Crystal record: MoPbSe2 (P-6m2)

MoPbSe2 was modelled from TaPbSe2 (P-6m2) by replacing Ta by Mo.

We optimised the atoms and lattice with plane-wave PBEsol in VASP, keeping the symmetry. For comparison we relaxed it with the machine-learned potential PET-OMat-S.

Computing times, on virtual CPUs of a shared server
Method | k-points | One run
PBEsol (VASP) | 12×12×4 | 56 s on 1 CPU
MS2 (VASP) | 12×12×4 | 2.9 min on 1 CPU
PET-OMat-S | n/a | under 1 s on 1 CPU
One run is the wall time to compute the 4-atom cell from scratch, at fixed geometry with those k-points, plus any analysis of its bands, orbitals and charges, which differs between methods.

The plasma energy is the unscreened one, from the bands' slopes on the Fermi surface, which was sampled on a fine grid of its own, and not on the k-mesh. It is not the plasmon's energy, which is shifted by transitions between bands. Among metals that have been measured, Drude fits to optical data mostly come within 10% of such values for simple and noble metals. They are up to about 40% lower for transition metals and their compounds, and lower still for strongly correlated ones. The mean over directions is a root mean square. Spin-orbit coupling can matter with Pb: in tests on metals with 5d elements, it lowered the plasma energy by 5% typically and 17% at most. The product ρλ of resistivity and mean free path follows from the Fermi surface alone, which was sampled on a fine grid of its own, and not on the k-mesh. It assumes one mean free path λ for all electrons, and gives neither ρ nor λ by itself. The smaller it is, the less resistivity a thin film's or wire's surfaces add. As a guide to real films it is rough: among metals that have been measured, fits to resistivity against thickness match it for some, and are larger for most, at times tenfold. The mean over directions is a harmonic one. Spin-orbit coupling can matter with Pb: in tests on W and Pt, it raised ρλ by 10 to 25%.

Property | Method and value
Formation energy (eV/atom) | PBEsol gives −0.439, PET-OMat-S gives −0.431
Volume per atom (Å³) | PBEsol gives 22.80, PET-OMat-S gives 23.87
Drude plasma energy (mean over directions), in eV | PBEsol gives 5.10
Resistivity times mean free path, ρλ (mean over directions), in 10⁻¹⁶ Ω m² | PBEsol gives 15.4

It has no band gap in PBEsol, and the states at the Fermi level are mainly Mo d and Pb p.

At 0 K, PBEsol finds a vibration that is very soft or unstable.

The crystal is hexagonal (P-6m2). Its primitive cell in extended XYZ format, in Å:
4
Lattice="3.3059 0 0 -1.653 2.863 0 0 0 9.6346" pbc="T T T"
Se 1.653 0.954 3.153
Se 1.653 0.954 6.481
Mo 0 0 4.817
Pb 1.653 0.954 0